Crystal record: TaRhCuAl (F-43m)

This crystal was modelled from TaRuCuAl (F-43m; itself made from TiNbRu2 by substitution) by replacing Ru by Rh.

How was it computed?
r2SCAN: meta-GGA DFT (our DFT code), gave the structure
PBEsol: plane-wave DFT (our DFT code), relaxed for itself
PET-OMAD-S: machine-learned potential, relaxed for itself
MS2: meta-GGA DFT (GPAW), relaxed for itself

Computing times, on virtual CPUs of a shared Intel Xeon (Granite Rapids) server
Method | k-points | One run
r2SCAN (our DFT code) | 10×10×10 | 44 s on 1 CPU
r2SCAN (GPAW) | 10×10×10 | not given
PBEsol (our DFT code) | 10×10×10 | 22 s on 1 CPU
MS2 (GPAW) | 10×10×10 | not given
PET-OMAD-S | n/a | under 1 s on 1 CPU
One run is the wall time to compute the 4-atom cell from scratch, at fixed geometry with those k-points, plus any analysis of its bands, orbitals and charges, which differs between methods.

Where are the atoms?
The crystal is cubic (F-43m). Its primitive cell in fractional coordinates:
a, b, c = 4.335, 4.335, 4.335 Å; α, β, γ = 60°, 60°, 60°
Al 0 0 0
Cu 0.75 0.75 0.75
Rh 0.25 0.25 0.25
Ta 0.5 0.5 0.5

What is known of its stability?
At 0 K, PBEsol finds no imaginary vibration at the zone centre, though PET-OMAD-S finds it unstable, with imaginary vibration in a supercell of 32 atoms (down to 36i cm⁻¹).

What does the calculation predict?
Band gap (eV): r2SCAN gives 0.05, PBEsol gives 0.02, MS2 gives 0.06
Formation energy (eV/atom): r2SCAN gives −0.481, PBEsol gives −0.435, PET-OMAD-S gives −0.433, MS2 gives −0.435
Volume per atom (Å³): r2SCAN gives 14.40, PBEsol gives 14.25, PET-OMAD-S gives 14.29, MS2 gives 14.31
Bulk modulus (GPa): PBEsol gives 208, PET-OMAD-S gives 189
Shear modulus (GPa): PBEsol gives 36, PET-OMAD-S gives 28
Highest TO phonon at Γ (cm⁻¹): PBEsol gives 281, PET-OMAD-S gives 274